Relaxed structures: TiNb2CN2

In TiNb2CN2, every Ti atom was replaced by V, Zr, Mo or Hf. Each began in the structure of TiNb2CN2, and the atoms and the lattice relaxed within its symmetry.

VNb2CN2 (P3m1), unstable to distortion according to a learned potential, relaxed in r2SCAN (VASP):
{"group": "P3m1", "cell": {"a": 3.053, "c": 7.608}, "sites": [["C", "1b", "1/3", "2/3", 0.651], ["N", "1a", 0, 0, 0.9989], ["N", "1c", "2/3", "1/3", 0.3434], ["Nb", "1b", "1/3", "2/3", 0.1742], ["Nb", "1c", "2/3", "1/3", 0.8203], ["V", "1a", 0, 0, 0.5122]]}

VNb2CN2 (P3m1), unstable to distortion according to a learned potential, relaxed in PBEsol (Quantum ESPRESSO):
{"group": "P3m1", "cell": {"a": 3.036, "c": 7.526}, "sites": [["C", "1b", "1/3", "2/3", 0.6505], ["N", "1a", 0, 0, 0.9994], ["N", "1c", "2/3", "1/3", 0.3455], ["Nb", "1b", "1/3", "2/3", 0.1741], ["Nb", "1c", "2/3", "1/3", 0.822], ["V", "1a", 0, 0, 0.5085]]}

ZrNb2CN2 (P3m1), unstable to distortion according to a learned potential, relaxed in PBEsol (Quantum ESPRESSO):
{"group": "P3m1", "cell": {"a": 3.162, "c": 7.721}, "sites": [["C", "1b", "1/3", "2/3", 0.6765], ["N", "1a", 0, 0, 0.0033], ["N", "1c", "2/3", "1/3", 0.3227], ["Nb", "1b", "1/3", "2/3", 0.1602], ["Nb", "1c", "2/3", "1/3", 0.8371], ["Zr", "1a", 0, 0, 0.5003]]}

MoNb2CN2 (P3m1), unstable to distortion according to a learned potential, relaxed in r2SCAN (VASP):
{"group": "P3m1", "cell": {"a": 3.105, "c": 7.72}, "sites": [["C", "1b", "1/3", "2/3", 0.6616], ["Mo", "1a", 0, 0, 0.5198], ["N", "1a", 0, 0, 0.9961], ["N", "1c", "2/3", "1/3", 0.327], ["Nb", "1b", "1/3", "2/3", 0.1673], ["Nb", "1c", "2/3", "1/3", 0.8282]]}

MoNb2CN2 (P3m1), unstable to distortion according to a learned potential, relaxed in PBEsol (Quantum ESPRESSO):
{"group": "P3m1", "cell": {"a": 3.086, "c": 7.634}, "sites": [["C", "1b", "1/3", "2/3", 0.6618], ["Mo", "1a", 0, 0, 0.5144], ["N", "1a", 0, 0, 0.9973], ["N", "1c", "2/3", "1/3", 0.3297], ["Nb", "1b", "1/3", "2/3", 0.1666], ["Nb", "1c", "2/3", "1/3", 0.8303]]}

VNb2CN2 (P3m1), held on the lattice of TiNb2CN2, relaxed in r2SCAN (VASP):
{"group": "P3m1", "cell": {"a": 3.083, "c": 7.684}, "sites": [["C", "1b", "1/3", "2/3", 0.6515], ["N", "1a", 0, 0, 0.9988], ["N", "1c", "2/3", "1/3", 0.3414], ["Nb", "1b", "1/3", "2/3", 0.1742], ["Nb", "1c", "2/3", "1/3", 0.8198], ["V", "1a", 0, 0, 0.5143]]}

VNb2CN2 (P3m1), held on the lattice of TiNb2CN2, relaxed in PBEsol (Quantum ESPRESSO):
{"group": "P3m1", "cell": {"a": 3.066, "c": 7.601}, "sites": [["C", "1b", "1/3", "2/3", 0.651], ["N", "1a", 0, 0, 0.9992], ["N", "1c", "2/3", "1/3", 0.3438], ["Nb", "1b", "1/3", "2/3", 0.174], ["Nb", "1c", "2/3", "1/3", 0.8217], ["V", "1a", 0, 0, 0.5103]]}
